Relaxed structures: ZrSnSSe3

In ZrSnSSe3, every Zr atom was replaced by V, Nb or Hf. Each began in the structure of ZrSnSSe3, and the atoms and the lattice relaxed within its symmetry.

ZrSnSSe3 (Cm), relaxed in r2SCAN+D3(BJ) (our DFT code):
{"group": "Cm", "cell": {"a": 6.537, "b": 3.775, "c": 12.267, "beta": 90.0}, "sites": [["S", "2a", 0.3335, 0, 0.1194], ["Se", "2a", 0.1666, 0.5, 0.3686], ["Se", "2a", 0.1668, 0.5, 0.8779], ["Se", "2a", 0.3333, 0, 0.6277], ["Sn", "2a", 0.4999, 0.5, 0.4981], ["Zr", "2a", 0.4999, 0.5, 0.0082]]}

ZrSnSSe3 (Cm), relaxed in r2SCAN+rVV10 (VASP):
{"group": "Cm", "cell": {"a": 6.541, "b": 3.776, "c": 12.304, "beta": 90.01}, "sites": [["S", "2a", 0.1666, 0.5, 0.8806], ["Se", "2a", 0.1667, 0.5, 0.3725], ["Se", "2a", 0.3332, 0, 0.122], ["Se", "2a", 0.3334, 0, 0.6312], ["Sn", "2a", 0, 0, 0.5019], ["Zr", "2a", 0.0001, 0, 0.9917]]}

ZrSnSSe3 (Cm), relaxed in HSE06+D3(BJ) (our DFT code):
{"group": "Cm", "cell": {"a": 6.451, "b": 3.725, "c": 11.8, "beta": 90.01}, "sites": [["S", "2a", 0.1666, 0.5, 0.8758], ["Se", "2a", 0.1666, 0.5, 0.3674], ["Se", "2a", 0.3334, 0, 0.6354], ["Se", "2a", 0.3334, 0, 0.1278], ["Sn", "2a", 0.5, 0.5, 0.5015], ["Zr", "2a", 0.5, 0.5, 0.992]]}

ZrSnSSe3 (started in Cm), relaxed in LDA (SIESTA):
{"group": "P3m1", "cell": {"a": 3.742, "c": 11.783}, "sites": [["S", "1b", "1/3", "2/3", 0.877], ["Se", "1a", 0, 0, 0.128], ["Se", "1a", 0, 0, 0.6387], ["Se", "1b", "1/3", "2/3", 0.3636], ["Sn", "1c", "2/3", "1/3", 0.5011], ["Zr", "1c", "2/3", "1/3", 0.9917]]}

VSnSSe3 (Cm), spin-polarized, unstable to distortion according to a learned potential, relaxed in r2SCAN+D3(BJ) (our DFT code):
{"group": "Cm", "cell": {"a": 6.232, "b": 3.675, "c": 11.973, "beta": 90.18}, "sites": [["S", "2a", 0.1694, 0.5, 0.1119], ["Se", "2a", 0.1692, 0.5, 0.633], ["Se", "2a", 0.3376, 0, 0.3597], ["Se", "2a", 0.3387, 0, 0.8869], ["Sn", "2a", 0.0034, 0, 0.4963], ["V", "2a", 0.4817, 0.5, 0.0122]]}

VSnSSe3 (Cm), spin-polarized, unstable to distortion according to a learned potential, relaxed in rVV10 (our DFT code) (doubtful: it relaxed to a cell whose proportions differ from the given one's by over 8%):
{"group": "Cm", "cell": {"a": 6.413, "b": 3.718, "c": 11.821, "beta": 90.04}, "sites": [["S", "2a", 0.331, 0, 0.8885], ["Se", "2a", 0.1564, 0.5, 0.1164], ["Se", "2a", 0.1648, 0.5, 0.6444], ["Se", "2a", 0.3316, 0, 0.36], ["Sn", "2a", 0.4981, 0.5, 0.5025], ["V", "2a", 0.0182, 0, 0.9883]]}

VSnSSe3 (Cm), spin-polarized, unstable to distortion according to a learned potential, relaxed in r2SCAN+rVV10 (VASP):
{"group": "Cm", "cell": {"a": 6.234, "b": 3.678, "c": 12.045, "beta": 90.17}, "sites": [["S", "2a", 0.1676, 0.5, 0.112], ["Se", "2a", 0.1706, 0.5, 0.6323], ["Se", "2a", 0.3364, 0, 0.8871], ["Se", "2a", 0.3395, 0, 0.3601], ["Sn", "2a", 0.0052, 0, 0.4962], ["V", "2a", 0.4807, 0.5, 0.0122]]}

VSnSSe3 (Cm), spin-polarized, unstable to distortion according to a learned potential, relaxed in HSE06+D3(BJ) (our DFT code):
{"group": "Cm", "cell": {"a": 6.135, "b": 3.646, "c": 11.564, "beta": 90.17}, "sites": [["S", "2a", 0.172, 0.5, 0.1157], ["Se", "2a", 0.1681, 0.5, 0.6375], ["Se", "2a", 0.3377, 0, 0.8828], ["Se", "2a", 0.3385, 0, 0.3559], ["Sn", "2a", 0.0033, 0, 0.4967], ["V", "2a", 0.4805, 0.5, 0.0113]]}

NbSnSSe3 (P3m1), relaxed in r2SCAN+D3(BJ) (our DFT code):
{"group": "P3m1", "cell": {"a": 3.638, "c": 12.233}, "sites": [["Nb", "1c", "2/3", "1/3", 0.9912], ["S", "1b", "1/3", "2/3", 0.8778], ["Se", "1a", 0, 0, 0.122], ["Se", "1a", 0, 0, 0.6365], ["Se", "1b", "1/3", "2/3", 0.3693], ["Sn", "1c", "2/3", "1/3", 0.5032]]}

NbSnSSe3 (P3m1), relaxed in rVV10 (our DFT code) (doubtful: it relaxed to a cell whose proportions differ from the given one's by over 8%):
{"group": "P3m1", "cell": {"a": 3.706, "c": 12.197}, "sites": [["Nb", "1a", 0, 0, 0.9909], ["S", "1c", "2/3", "1/3", 0.8767], ["Se", "1b", "1/3", "2/3", 0.1243], ["Se", "1b", "1/3", "2/3", 0.6404], ["Se", "1c", "2/3", "1/3", 0.3649], ["Sn", "1a", 0, 0, 0.503]]}

NbSnSSe3 (P3m1), relaxed in r2SCAN+rVV10 (VASP):
{"group": "P3m1", "cell": {"a": 3.646, "c": 12.285}, "sites": [["Nb", "1a", 0, 0, 0.9912], ["S", "1c", "2/3", "1/3", 0.8772], ["Se", "1b", "1/3", "2/3", 0.1224], ["Se", "1b", "1/3", "2/3", 0.6361], ["Se", "1c", "2/3", "1/3", 0.3699], ["Sn", "1a", 0, 0, 0.5032]]}

NbSnSSe3 (P3m1), relaxed in HSE06+D3(BJ) (our DFT code):
{"group": "P3m1", "cell": {"a": 3.573, "c": 11.764}, "sites": [["Nb", "1a", 0, 0, 0.9918], ["S", "1c", "2/3", "1/3", 0.8725], ["Se", "1b", "1/3", "2/3", 0.1282], ["Se", "1b", "1/3", "2/3", 0.6414], ["Se", "1c", "2/3", "1/3", 0.3633], ["Sn", "1a", 0, 0, 0.5027]]}

HfSnSSe3 (Cm), relaxed in r2SCAN+D3(BJ) (our DFT code):
{"group": "Cm", "cell": {"a": 6.503, "b": 3.754, "c": 12.334, "beta": 90.0}, "sites": [["Hf", "2a", 0.0001, 0, 0.0081], ["S", "2a", 0.1668, 0.5, 0.1179], ["Se", "2a", 0.1666, 0.5, 0.6273], ["Se", "2a", 0.3332, 0, 0.3687], ["Se", "2a", 0.3334, 0, 0.88], ["Sn", "2a", 0.4999, 0.5, 0.498]]}

HfSnSSe3 (started in Cm), relaxed in rVV10 (our DFT code) (doubtful: it relaxed to a cell whose proportions differ from the given one's by over 8%):
{"group": "P3m1", "cell": {"a": 3.819, "c": 12.262}, "sites": [["Hf", "1c", "2/3", "1/3", 0.9914], ["S", "1b", "1/3", "2/3", 0.881], ["Se", "1a", 0, 0, 0.1225], ["Se", "1a", 0, 0, 0.6356], ["Se", "1b", "1/3", "2/3", 0.3678], ["Sn", "1c", "2/3", "1/3", 0.5017]]}

HfSnSSe3 (Cm), relaxed in r2SCAN+rVV10 (VASP):
{"group": "Cm", "cell": {"a": 6.498, "b": 3.751, "c": 12.364, "beta": 90.0}, "sites": [["Hf", "2a", 0.4999, 0.5, 0.9918], ["S", "2a", 0.3333, 0, 0.8824], ["Se", "2a", 0.1666, 0.5, 0.1195], ["Se", "2a", 0.1667, 0.5, 0.6315], ["Se", "2a", 0.3334, 0, 0.3727], ["Sn", "2a", 0.0001, 0, 0.5021]]}

HfSnSSe3 (Cm), relaxed in HSE06+D3(BJ) (our DFT code):
{"group": "Cm", "cell": {"a": 6.431, "b": 3.713, "c": 11.868, "beta": 90.0}, "sites": [["Hf", "2a", 0, 0, 0.0078], ["S", "2a", 0.3334, 0, 0.1231], ["Se", "2a", 0.1666, 0.5, 0.3649], ["Se", "2a", 0.1667, 0.5, 0.8739], ["Se", "2a", 0.3333, 0, 0.632], ["Sn", "2a", 0.5, 0.5, 0.4984]]}

HfSnSSe3 (started in Cm), relaxed in LDA (SIESTA):
{"group": "P3m1", "cell": {"a": 3.72, "c": 11.837}, "sites": [["Hf", "1a", 0, 0, 0.9918], ["S", "1c", "2/3", "1/3", 0.8788], ["Se", "1b", "1/3", "2/3", 0.1253], ["Se", "1b", "1/3", "2/3", 0.6389], ["Se", "1c", "2/3", "1/3", 0.3638], ["Sn", "1a", 0, 0, 0.5014]]}

VSnSSe3 (Cm), held on the lattice of ZrSnSSe3, spin-polarized, relaxed in r2SCAN+D3(BJ) (our DFT code):
{"group": "Cm", "cell": {"a": 6.544, "b": 3.772, "c": 12.266, "beta": 90.05}, "sites": [["S", "2a", 0.1672, 0.5, 0.8993], ["Se", "2a", 0.1718, 0.5, 0.3709], ["Se", "2a", 0.339, 0, 0.6313], ["Se", "2a", 0.3457, 0, 0.1086], ["Sn", "2a", 0.0053, 0, 0.501], ["V", "2a", 0.471, 0.5, 0.9889]]}

VSnSSe3 (Cm), held on the lattice of ZrSnSSe3, spin-polarized, relaxed in rVV10 (our DFT code):
{"group": "Cm", "cell": {"a": 6.646, "b": 3.838, "c": 12.176, "beta": 90.0}, "sites": [["S", "2a", 0.3324, 0, 0.1005], ["Se", "2a", 0.1483, 0.5, 0.8877], ["Se", "2a", 0.1633, 0.5, 0.3649], ["Se", "2a", 0.3299, 0, 0.6359], ["Sn", "2a", 0.4968, 0.5, 0.5004], ["V", "2a", 0.0293, 0, 0.0106]]}

VSnSSe3 (Cm), held on the lattice of ZrSnSSe3, spin-polarized, relaxed in r2SCAN+rVV10 (VASP):
{"group": "Cm", "cell": {"a": 6.543, "b": 3.777, "c": 12.299, "beta": 90.01}, "sites": [["S", "2a", 0.1664, 0.5, 0.8985], ["Se", "2a", 0.1725, 0.5, 0.3718], ["Se", "2a", 0.3394, 0, 0.6318], ["Se", "2a", 0.3444, 0, 0.108], ["Sn", "2a", 0.0059, 0, 0.5017], ["V", "2a", 0.4713, 0.5, 0.9881]]}

VSnSSe3 (Cm), held on the lattice of ZrSnSSe3, spin-polarized, relaxed in HSE06+D3(BJ) (our DFT code):
{"group": "Cm", "cell": {"a": 6.456, "b": 3.724, "c": 11.79, "beta": 90.03}, "sites": [["S", "2a", 0.1695, 0.5, 0.8919], ["Se", "2a", 0.1736, 0.5, 0.368], ["Se", "2a", 0.3374, 0, 0.1116], ["Se", "2a", 0.3412, 0, 0.6378], ["Sn", "2a", 0.0073, 0, 0.5028], ["V", "2a", 0.4711, 0.5, 0.9879]]}
